Relaxed structures: InGa2AsSb2

One point defect at a time was put into InGa2AsSb2: Ga vacancy (site 1 of 4); As vacancy (next to 4 Ga); In vacancy (next to 1 As and 3 Sb). The perfect cell has 24 atoms. Its lattice was held, and the atoms relaxed.

InGa2AsSb2 (Pm), relaxed in r2SCAN:
{"group": "Pm", "cell": {"a": 7.499, "b": 4.333, "c": 10.617, "beta": 90.1}, "sites": [["As", "1a", 0.3365, 0, 0.9232], ["As", "1b", 0.496, 0.5, 0.2314], ["Ga", "1a", 0.0149, 0, 0.9889], ["Ga", "1a", 0.3358, 0, 0.69], ["Ga", "1b", 0.4875, 0.5, 0.9987], ["Ga", "1b", 0.8308, 0.5, 0.6676], ["In", "1a", 0.6514, 0, 0.3206], ["In", "1b", 0.1814, 0.5, 0.3367], ["Sb", "1a", 0.0021, 0, 0.2368], ["Sb", "1a", 0.6601, 0, 0.588], ["Sb", "1b", 0.1719, 0.5, 0.6022], ["Sb", "1b", 0.8314, 0.5, 0.916]]}

InGa2AsSb2 (Pm), relaxed in PBEsol:
{"group": "Pm", "cell": {"a": 7.468, "b": 4.318, "c": 10.574, "beta": 90.13}, "sites": [["As", "1a", 0.337, 0, 0.9234], ["As", "1b", 0.496, 0.5, 0.2317], ["Ga", "1a", 0.015, 0, 0.9886], ["Ga", "1a", 0.3359, 0, 0.6899], ["Ga", "1b", 0.4875, 0.5, 0.9986], ["Ga", "1b", 0.8306, 0.5, 0.6672], ["In", "1a", 0.6515, 0, 0.3206], ["In", "1b", 0.1812, 0.5, 0.3372], ["Sb", "1a", 0.0022, 0, 0.2369], ["Sb", "1a", 0.6599, 0, 0.5876], ["Sb", "1b", 0.1719, 0.5, 0.6023], ["Sb", "1b", 0.8312, 0.5, 0.9161]]}

InGa2AsSb2 (Pm), relaxed in r2SCAN+D3(BJ)-ATM:
{"group": "Pm", "cell": {"a": 7.464, "b": 4.315, "c": 10.572, "beta": 90.11}, "sites": [["As", "1a", 0.3367, 0, 0.9234], ["As", "1b", 0.496, 0.5, 0.2312], ["Ga", "1a", 0.0148, 0, 0.9888], ["Ga", "1a", 0.3359, 0, 0.6902], ["Ga", "1b", 0.4876, 0.5, 0.9986], ["Ga", "1b", 0.8307, 0.5, 0.6673], ["In", "1a", 0.6513, 0, 0.3205], ["In", "1b", 0.1814, 0.5, 0.3371], ["Sb", "1a", 0.0022, 0, 0.2368], ["Sb", "1a", 0.66, 0, 0.5878], ["Sb", "1b", 0.1721, 0.5, 0.6025], ["Sb", "1b", 0.8313, 0.5, 0.9159]]}

A neutral Ga vacancy (site 1 of 4) in InGa2AsSb2 (Pm), 24-atom cell, relaxed in r2SCAN:
23
Lattice="-7.4987 4.3332 -0.0067 7.4987 4.3332 0.0067 -0.0095 4.3332 -10.6173" pbc="T T T"
As -4.965 8.666 -9.856
As 2.521 8.666 -9.928
Sb -1.304 6.558 -9.838
Sb -1.304 10.775 -9.838
Ga 2.496 8.666 -7.454
Ga -5.008 8.666 -7.316
Ga -1.239 6.458 -7.172
Ga -1.239 10.875 -7.172
Sb -6.206 6.465 -6.427
Sb 1.292 6.535 -6.42
Sb -2.501 8.666 -6.381
Sb -2.576 4.333 -6.315
In -6.336 5.996 -3.552
In 1.162 7.004 -3.545
In -2.536 4.333 -3.412
In 5.036 4.333 -3.437
Sb 0.172 4.333 -2.748
As -3.839 6.488 -2.61
As 3.66 6.512 -2.603
Sb 0.083 8.666 -0.493
Ga 3.638 2.165 -0.145
Ga 0.144 4.333 -0.118
Ga 3.638 6.501 -0.145

A neutral Ga vacancy (site 1 of 4) in InGa2AsSb2 (Pm), 24-atom cell, relaxed in PBEsol:
23
Lattice="-7.4675 4.3183 -0.0086 7.4675 4.3183 0.0086 -0.0122 4.3183 -10.5741" pbc="T T T"
As 2.506 8.637 -9.888
Sb -1.303 6.528 -9.809
As -4.986 8.637 -9.848
Sb -1.303 10.745 -9.809
Ga 2.479 8.637 -7.416
Ga -5.007 8.637 -7.291
Ga -1.231 6.42 -7.142
Ga 6.237 6.535 -7.133
Sb -6.182 6.439 -6.373
Sb 1.285 6.516 -6.364
Sb -2.486 8.637 -6.385
Sb -2.576 4.318 -6.27
In -6.319 5.965 -3.497
In 1.148 6.99 -3.488
In -2.52 4.318 -3.374
In -2.378 8.637 -3.421
Sb 0.19 4.318 -2.738
As -3.812 6.484 -2.61
As 3.656 6.471 -2.602
Sb 0.05 8.637 -0.604
Ga 0.137 4.318 -0.109
Ga -3.85 6.468 -0.149
Ga 3.617 6.487 -0.141

A neutral Ga vacancy (site 1 of 4) in InGa2AsSb2 (Pm), 24-atom cell, relaxed in r2SCAN+D3(BJ)-ATM:
23
Lattice="-7.4643 4.3152 -0.0073 7.4643 4.3152 0.0073 -0.0103 4.3152 -10.5725" pbc="T T T"
As 2.507 8.63 -9.887
Sb -1.303 6.533 -9.796
As -4.958 8.63 -9.823
Sb -1.303 10.728 -9.796
Ga 2.484 8.63 -7.423
Ga -4.988 8.63 -7.287
Ga -1.233 6.428 -7.14
Ga -1.233 10.832 -7.14
Sb -6.177 6.438 -6.396
Sb 1.288 6.508 -6.389
Sb -2.487 8.63 -6.351
Sb -2.566 4.315 -6.284
In -6.307 5.958 -3.533
In 1.157 6.988 -3.526
In -2.517 4.315 -3.394
In 5.03 4.315 -3.413
Sb 0.185 4.315 -2.742
As -3.817 6.464 -2.599
As 3.648 6.481 -2.592
Sb 0.064 8.63 -0.517
Ga 3.617 2.154 -0.142
Ga 0.142 4.315 -0.12
Ga 3.617 6.477 -0.142

A neutral As vacancy (next to 4 Ga) in InGa2AsSb2 (Pm), 24-atom cell, relaxed in r2SCAN:
23
Lattice="-7.4987 4.3332 -0.0067 7.4987 4.3332 0.0067 -0.0095 4.3332 -10.6173" pbc="T T T"
Ga 0.03 8.669 -10.529
Ga -7.033 8.665 -10.11
Sb -1.215 6.451 -9.661
As 2.455 8.666 -9.73
Sb -1.214 10.882 -9.659
Ga -5.338 8.693 -7.771
Ga 2.422 8.679 -7.213
Ga 6.095 6.416 -7.01
Ga -1.415 6.592 -7.018
Sb -6.327 6.532 -6.395
Sb 1.158 6.501 -6.383
Sb -2.898 8.673 -6.359
Sb -2.609 4.336 -6.225
In -6.168 6.449 -3.559
In 5.004 4.33 -3.451
In 1.323 6.551 -3.548
In -2.597 4.337 -3.38
Sb 0.036 4.332 -2.528
As -3.762 6.529 -2.475
As 3.736 6.47 -2.48
Sb 0.09 8.669 -2.245
Ga 3.861 2.506 -0.06
Ga 3.879 6.124 -0.085

A neutral As vacancy (next to 4 Ga) in InGa2AsSb2 (Pm), 24-atom cell, relaxed in PBEsol:
23
Lattice="-7.4675 4.3183 -0.0086 7.4675 4.3183 0.0086 -0.0122 4.3183 -10.5741" pbc="T T T"
Ga 0.035 8.692 -10.431
Ga 3.52 6.344 -10.263
Ga -7.069 8.63 -10.161
As 2.428 8.578 -9.654
Sb -1.227 6.444 -9.623
Sb -1.294 10.868 -9.634
Ga -5.119 8.921 -8.078
Ga 2.418 8.764 -7.172
Ga 6.198 6.444 -6.981
Ga -1.393 6.588 -6.98
Sb 1.205 6.52 -6.408
Sb -6.147 6.742 -6.447
Sb -2.831 8.706 -6.319
Sb -2.577 4.334 -6.184
In -6.044 6.44 -3.62
In 1.309 6.476 -3.576
In 4.885 4.219 -3.403
In -2.626 4.349 -3.351
Sb 0.014 4.268 -2.483
As 3.704 6.426 -2.483
As -3.792 6.447 -2.26
Sb 0.057 8.65 -2.316
Ga 3.857 5.984 -0.101

A neutral As vacancy (next to 4 Ga) in InGa2AsSb2 (Pm), 24-atom cell, relaxed in r2SCAN+D3(BJ)-ATM:
23
Lattice="-7.4643 4.3152 -0.0073 7.4643 4.3152 0.0073 -0.0103 4.3152 -10.5725" pbc="T T T"
Ga 0.025 8.635 -10.479
Ga -6.99 8.634 -10.072
As 2.437 8.63 -9.685
Sb -1.211 6.424 -9.619
Sb -1.21 10.844 -9.619
Ga -5.299 8.643 -7.762
Ga 2.408 8.637 -7.182
Ga 6.064 6.39 -6.977
Ga -1.406 6.562 -6.985
Sb -6.298 6.504 -6.375
Sb 1.161 6.458 -6.366
Sb -2.889 8.635 -6.332
Sb -2.599 4.317 -6.196
In -6.139 6.428 -3.552
In 1.321 6.521 -3.544
In -2.587 4.318 -3.363
In 4.981 4.316 -3.43
Sb 0.036 4.316 -2.515
As 3.716 6.446 -2.459
As -3.747 6.502 -2.462
Sb 0.096 8.633 -2.239
Ga 3.835 2.492 -0.055
Ga 3.845 6.12 -0.066

A neutral In vacancy (next to 1 As and 3 Sb) in InGa2AsSb2 (Pm), 24-atom cell, relaxed in r2SCAN:
23
Lattice="-7.4987 4.3332 -0.0067 7.4987 4.3332 0.0067 -0.0095 4.3332 -10.6173" pbc="T T T"
Ga 3.632 6.5 -10.597
Sb -1.215 6.5 -9.83
As -4.996 8.659 -9.785
As 2.503 8.674 -9.778
Sb -1.28 10.833 -9.71
Ga 2.445 4.39 -7.277
Ga 2.445 8.609 -7.277
Ga -1.223 6.5 -7.128
Ga 6.213 6.5 -7.05
Sb -6.222 6.5 -6.337
Sb -2.574 4.357 -6.232
Sb 1.245 6.5 -6.152
Sb -2.574 8.643 -6.232
In 1.249 2.167 -3.462
In -2.577 4.296 -3.331
In 4.922 4.371 -3.324
Sb 0.198 4.755 -2.658
Sb 0.198 8.244 -2.658
As -3.8 6.5 -2.461
As 3.515 6.5 -2.502
Ga -7.369 4.282 -0.011
Ga 0.13 4.384 -0.004
Ga 3.664 6.5 -0.036

A neutral In vacancy (next to 1 As and 3 Sb) in InGa2AsSb2 (Pm), 24-atom cell, relaxed in PBEsol:
23
Lattice="-7.4675 4.3183 -0.0086 7.4675 4.3183 0.0086 -0.0122 4.3183 -10.5741" pbc="T T T"
Ga 3.613 6.477 -10.55
Sb -1.214 6.477 -9.811
As -4.979 8.632 -9.739
As 2.489 8.641 -9.731
Sb -1.273 10.796 -9.678
Ga 2.419 4.395 -7.231
Ga 2.419 8.56 -7.231
Ga -1.199 6.477 -7.111
Ga 6.181 6.477 -7.015
Sb -6.193 6.477 -6.305
Sb -2.564 4.349 -6.202
Sb -2.564 8.606 -6.202
Sb 1.235 6.477 -6.029
In 1.236 2.159 -3.438
In -2.558 4.263 -3.308
In 4.91 4.374 -3.299
Sb 0.229 4.789 -2.684
Sb 0.229 8.166 -2.684
As -3.775 6.477 -2.458
As 3.423 6.477 -2.514
Ga -7.334 4.267 -0.037
Ga 0.133 4.37 -0.028
Ga 3.641 6.477 -0.042

A neutral In vacancy (next to 1 As and 3 Sb) in InGa2AsSb2 (Pm), 24-atom cell, relaxed in r2SCAN+D3(BJ)-ATM:
23
Lattice="-7.4643 4.3152 -0.0073 7.4643 4.3152 0.0073 -0.0103 4.3152 -10.5725" pbc="T T T"
Ga 3.613 6.473 -10.551
Sb -1.21 6.473 -9.795
As -4.973 8.623 -9.743
As 2.491 8.637 -9.735
Sb -1.276 10.788 -9.671
Ga 2.433 4.378 -7.244
Ga 2.433 8.568 -7.244
Ga -1.205 6.473 -7.102
Ga 6.184 6.473 -7.019
Sb -6.192 6.473 -6.311
Sb -2.561 4.343 -6.204
Sb -2.561 8.603 -6.204
Sb 1.244 6.473 -6.094
In 1.238 2.158 -3.446
In -2.566 4.272 -3.313
In 4.898 4.358 -3.306
Sb 0.202 4.75 -2.656
Sb 0.202 8.196 -2.656
As -3.784 6.473 -2.451
As 3.473 6.473 -2.498
Ga -7.333 4.264 -0.016
Ga 0.131 4.367 -0.009
Ga 3.647 6.473 -0.037
